Relaxed structures: Ti8ZnSb2

Films of Ti8ZnSb2 with (001) faces were cut to different thicknesses. Each has the bulk's composition, and bare surfaces. Indices refer to the conventional cell of the ordered crystal (C2/m). The in-plane lattice was held at the bulk's, and all atoms relaxed.

The (001) surface of Ti8ZnSb2 (C2/m), 6.4 Å film, relaxed in r2SCAN:
11
Lattice="4.0154 0 0 -2.0077 7.4713 0 0 0 18.5613" pbc="T T F"
Ti 2.008 4.217 6.634
Sb 2.008 1.383 7.003
Ti 0 5.96 7.643
Ti 0 3.204 8.155
Ti 0 0.148 8.727
Zn 2.008 4.838 9.281
Ti 2.008 2.057 9.834
Ti 0 6.472 10.406
Ti 0 3.716 10.919
Sb 0 0.822 11.559
Ti 2.008 5.459 11.927

The (001) surface of Ti8ZnSb2 (C2/m), 6.4 Å film, relaxed in PBEsol:
11
Lattice="4.0641 0 0 -2.0321 7.2575 0 0 0 18.5613" pbc="T T F"
Ti 2.032 4.165 6.696
Sb 2.032 1.335 6.979
Ti 0 5.819 7.73
Ti 0 3.077 8.106
Ti 0 0.181 8.757
Zn 2.032 4.7 9.281
Ti 2.032 1.961 9.804
Ti 0 6.322 10.455
Ti 0 3.581 10.831
Sb 0 0.807 11.582
Ti 2.032 5.234 11.865

The (001) surface of Ti8ZnSb2 (C2/m), 19.1 Å film, relaxed in r2SCAN:
33
Lattice="4.0154 0 0 -2.0077 7.4713 0 0 0 31.2788" pbc="T T F"
Ti 2.008 4.178 6.561
Sb 2.008 1.289 6.798
Ti 0 5.854 7.688
Ti 0 3.084 8.02
Ti 0 0.091 8.537
Zn 2.008 4.737 9.238
Ti 2.008 1.898 9.634
Ti 0 6.303 10.461
Ti 0 3.497 10.79
Sb 0 0.702 11.321
Ti 2.008 4.83 12.07
Ti 2.008 2.089 12.754
Sb 0 6.201 13.437
Ti 0 3.409 14.127
Ti 0 0.615 14.346
Ti 2.008 5.031 15.107
Zn 2.008 2.205 15.639
Ti 0 6.85 16.172
Ti 0 3.795 16.933
Ti 0 1.001 17.152
Sb 2.008 5.68 17.842
Ti 2.008 2.321 18.525
Ti 0 7.051 19.209
Sb 0 3.708 19.957
Ti 0 0.913 20.489
Ti 2.008 5.578 20.818
Ti 2.008 2.511 21.644
Zn 0 7.144 22.041
Ti 0 4.319 22.742
Ti 0 1.326 23.259
Ti 2.008 6.027 23.591
Sb 2.008 3.12 24.481
Ti 2.008 0.231 24.718

The (001) surface of Ti8ZnSb2 (C2/m), 19.1 Å film, relaxed in PBEsol:
33
Lattice="4.0641 0 0 -2.0321 7.2575 0 0 0 31.2788" pbc="T T F"
Ti 2.032 4.125 6.732
Sb 2.032 1.268 6.917
Ti 0 5.741 7.827
Ti 0 3.002 8.107
Ti 0 0.136 8.649
Zn 2.032 4.634 9.342
Ti 2.032 1.87 9.744
Ti 0 6.183 10.541
Ti 0 3.435 10.871
Sb 0 0.695 11.419
Ti 2.032 4.759 12.098
Ti 2.032 2.027 12.82
Sb 0 6.06 13.456
Ti 0 3.316 14.146
Ti 0 0.579 14.372
Ti 2.032 4.905 15.086
Zn 2.032 2.142 15.639
Ti 0 6.636 16.193
Ti 0 3.705 16.907
Ti 0 0.967 17.133
Sb 2.032 5.481 17.823
Ti 2.032 2.256 18.459
Ti 0 6.782 19.181
Sb 0 3.588 19.86
Ti 0 0.849 20.408
Ti 2.032 5.358 20.738
Ti 2.032 2.414 21.535
Zn 0 6.907 21.937
Ti 0 4.148 22.63
Ti 0 1.282 23.172
Ti 2.032 5.8 23.452
Sb 2.032 3.015 24.362
Ti 2.032 0.158 24.547
